Relaxed structures: Cr2WMoC4

One point defect at a time was put into Cr2WMoC4: Cr vacancy (site 1 of 2); Mo-on-W antisite. The perfect cell has 32 atoms. Its lattice was held, and the atoms relaxed.

Cr2WMoC4 (Pmm2), relaxed in r2SCAN+rVV10:
{"group": "Pmm2", "cell": {"a": 2.736, "b": 2.814, "c": 9.672}, "sites": [["C", "1c", 0.5, 0, 0.1665], ["C", "1c", 0.5, 0, 0.6657], ["C", "1d", 0.5, 0.5, 0.4314], ["C", "1d", 0.5, 0.5, 0.9025], ["Cr", "1a", 0, 0, 0.5085], ["Cr", "1b", 0, 0.5, 0.7418], ["Mo", "1b", 0, 0.5, 0.2579], ["W", "1a", 0, 0, 0.9924]]}

A neutral Cr vacancy (site 1 of 2) in Cr2WMoC4 (Pmm2), 32-atom cell, relaxed in r2SCAN:
{"group": "Fmm2", "cell": {"a": 5.641, "b": 10.948, "c": 19.382}, "sites": [["C", "8c", 0, 0.1224, 0.4168], ["C", "8c", 0, 0.1226, 0.1673], ["C", "8c", 0, 0.1241, 0.9168], ["C", "8c", 0, 0.1288, 0.6629], ["C", "16e", 0.2304, 0.1318, 0.2858], ["C", "16e", 0.2494, 0.1247, 0.0488], ["Cr", "4a", 0, 0, 0.2483], ["Cr", "8b", 0.25, 0.25, 0.1288], ["Cr", "8c", 0, 0.2478, 0.7456], ["Cr", "8d", 0.2434, 0, 0.6303], ["Mo", "8b", 0.25, 0.25, 0.3715], ["Mo", "8d", 0.2496, 0, 0.8694], ["W", "4a", 0, 0, 0.004], ["W", "4a", 0, 0, 0.5035], ["W", "8c", 0, 0.2497, 0.504]]}

A neutral Cr vacancy (site 1 of 2) in Cr2WMoC4 (Pmm2), 32-atom cell, relaxed in PBEsol:
{"group": "Fmm2", "cell": {"a": 5.602, "b": 10.915, "c": 19.261}, "sites": [["C", "8c", 0, 0.1226, 0.4165], ["C", "8c", 0, 0.123, 0.1672], ["C", "8c", 0, 0.1241, 0.9166], ["C", "8c", 0, 0.1284, 0.6634], ["C", "16e", 0.2312, 0.1312, 0.2855], ["C", "16e", 0.2496, 0.1248, 0.0493], ["Cr", "4a", 0, 0, 0.2479], ["Cr", "8b", 0.25, 0.25, 0.1291], ["Cr", "8c", 0, 0.2481, 0.7456], ["Cr", "8d", 0.2439, 0, 0.6306], ["Mo", "8b", 0.25, 0.25, 0.3712], ["Mo", "8d", 0.2494, 0, 0.869], ["W", "4a", 0, 0, 0.0041], ["W", "4a", 0, 0, 0.5035], ["W", "8c", 0, 0.2498, 0.504]]}

A neutral Cr vacancy (site 1 of 2) in Cr2WMoC4 (Pmm2), 32-atom cell, relaxed in r2SCAN+rVV10:
{"group": "Fmm2", "cell": {"a": 5.629, "b": 10.944, "c": 19.345}, "sites": [["C", "8c", 0, 0.1224, 0.4168], ["C", "8c", 0, 0.1227, 0.1672], ["C", "8c", 0, 0.1241, 0.9168], ["C", "8c", 0, 0.1286, 0.6631], ["C", "16e", 0.2311, 0.1317, 0.2857], ["C", "16e", 0.2495, 0.1247, 0.0489], ["Cr", "4a", 0, 0, 0.2482], ["Cr", "8b", 0.25, 0.25, 0.1289], ["Cr", "8c", 0, 0.2477, 0.7455], ["Cr", "8d", 0.2436, 0, 0.6304], ["Mo", "8b", 0.25, 0.25, 0.3715], ["Mo", "8d", 0.2494, 0, 0.8693], ["W", "4a", 0, 0, 0.004], ["W", "4a", 0, 0, 0.5035], ["W", "8c", 0, 0.2497, 0.504]]}

A neutral Mo-on-W antisite in Cr2WMoC4 (Pmm2), 32-atom cell, relaxed in r2SCAN:
{"group": "Fmm2", "cell": {"a": 5.641, "b": 10.948, "c": 19.382}, "sites": [["C", "8c", 0, 0.1249, 0.6671], ["C", "8c", 0, 0.1249, 0.1672], ["C", "8c", 0, 0.1249, 0.4165], ["C", "8c", 0, 0.125, 0.9168], ["C", "16e", 0.2493, 0.125, 0.0488], ["C", "16e", 0.2499, 0.125, 0.7844], ["Cr", "4a", 0, 0, 0.2458], ["Cr", "4a", 0, 0, 0.7457], ["Cr", "8b", 0.25, 0.25, 0.1291], ["Cr", "8c", 0, 0.25, 0.7457], ["Cr", "8d", 0.2496, 0, 0.129], ["Mo", "4a", 0, 0, 0.5038], ["Mo", "8b", 0.25, 0.25, 0.3711], ["Mo", "8d", 0.2497, 0, 0.3711], ["W", "4a", 0, 0, 0.004], ["W", "8c", 0, 0.2496, 0.5037]]}

A neutral Mo-on-W antisite in Cr2WMoC4 (Pmm2), 32-atom cell, relaxed in PBEsol:
{"group": "Fmm2", "cell": {"a": 5.602, "b": 10.915, "c": 19.261}, "sites": [["C", "8c", 0, 0.1248, 0.4165], ["C", "8c", 0, 0.1249, 0.6671], ["C", "8c", 0, 0.1249, 0.1671], ["C", "8c", 0, 0.125, 0.9167], ["C", "16e", 0.2496, 0.1249, 0.0492], ["C", "16e", 0.2499, 0.125, 0.7842], ["Cr", "4a", 0, 0, 0.2458], ["Cr", "4a", 0, 0, 0.7457], ["Cr", "8b", 0.25, 0.25, 0.1293], ["Cr", "8c", 0, 0.25, 0.7457], ["Cr", "8d", 0.2497, 0, 0.1291], ["Mo", "4a", 0, 0, 0.5039], ["Mo", "8b", 0.25, 0.25, 0.3709], ["Mo", "8d", 0.2497, 0, 0.3709], ["W", "4a", 0, 0, 0.004], ["W", "8c", 0, 0.2496, 0.5038]]}

A neutral Mo-on-W antisite in Cr2WMoC4 (Pmm2), 32-atom cell, relaxed in r2SCAN+rVV10:
{"group": "Fmm2", "cell": {"a": 5.629, "b": 10.944, "c": 19.345}, "sites": [["C", "8c", 0, 0.1249, 0.6671], ["C", "8c", 0, 0.1249, 0.1672], ["C", "8c", 0, 0.1249, 0.4165], ["C", "8c", 0, 0.125, 0.9168], ["C", "16e", 0.2493, 0.125, 0.0488], ["C", "16e", 0.2499, 0.125, 0.7843], ["Cr", "4a", 0, 0, 0.2458], ["Cr", "4a", 0, 0, 0.7457], ["Cr", "8b", 0.25, 0.25, 0.1292], ["Cr", "8c", 0, 0.25, 0.7457], ["Cr", "8d", 0.2496, 0, 0.129], ["Mo", "4a", 0, 0, 0.5038], ["Mo", "8b", 0.25, 0.25, 0.371], ["Mo", "8d", 0.2497, 0, 0.3711], ["W", "4a", 0, 0, 0.004], ["W", "8c", 0, 0.2496, 0.5038]]}
